Computed properties of Al4PAsSb2 (Amm2)

Al4PAsSb2 was modelled from Ga4PAsSb2 (Amm2; itself made from GaP by substitution) by replacing Ga by Al.

Method
Structure relaxed by r2SCAN in our DFT code. Also run on that structure: the hybrid HSE06 (VASP).

Computing times, on virtual CPUs of a shared AMD EPYC server
Method | k-points | One run
r2SCAN (our DFT code) | 7×4×4 | 38 s on 1 CPU
r2SCAN (VASP) | 7×4×4 | not given
mBJ (VASP) | 7×4×4 | not given
TASK (VASP) | 7×4×4 | not given
r2SCANh (VASP) | 4×2×2 | not given
HSE06 (VASP) | 4×2×2 | not given
One run is the wall time to compute the 8-atom cell from scratch, at fixed geometry with those k-points, plus any analysis of its bands, orbitals and charges, which differs between methods.

Spin-orbit coupling is left out of the properties listed below, though the crystal holds Sb. The formation energy's elemental references include orthorhombic P. For the thermal conductivity, force constants were fitted to randomly displaced supercells, with k-meshes of their own, for the phonons' Boltzmann equation with three-phonon, four-phonon and isotope scattering. The crystal is perfect, ordered and at its 0 K volume, and conduction and scattering by electrons are left out. With r2SCAN or PBEsol, half of about 90 measured crystals came within a fifth and nine in ten within a factor of 2, not counting the softest and most anharmonic, for which no value is given. A random alloy can conduct several times less than an ordered one, and tens of times less if its masses differ widely. A learned potential lacks long-range dipole forces, and is typically 10 to 25% from DFT.

Structure
The crystal is orthorhombic (Amm2). Its primitive cell in POSCAR format:
Al4PAsSb2
1.0
4.151 0 0
0 4.151 5.885
0 -4.151 5.885
P Al As Sb
1 4 1 2
Direct
0 0.3754 0.3754
0 0.5062 0.0171
0.5 0.4865 0.4865
0.5 0.9903 0.9903
0 0.0171 0.5062
0 0.8744 0.8744
0.5 0.8747 0.3754
0.5 0.3754 0.8747

Properties
Method | Band gap (eV) | Formation energy (eV/atom) | Volume per atom (Å³) | Mean lattice thermal conductivity at 300 K (W/(m K))
r2SCAN | 1.02 | −0.421 | 25.35 | 38.9
HSE06 | 1.30 | n/a | n/a | n/a

In r2SCAN the gap is direct; the valence edge is mainly Sb p. PBEsol+SOC in the program VASP disagrees on the band gap, giving 0.41 eV. PBEsol in our DFT code disagrees on the band gap, giving 0.58 eV.

Stability
At 0 K, r2SCAN finds no imaginary vibration at the zone centre.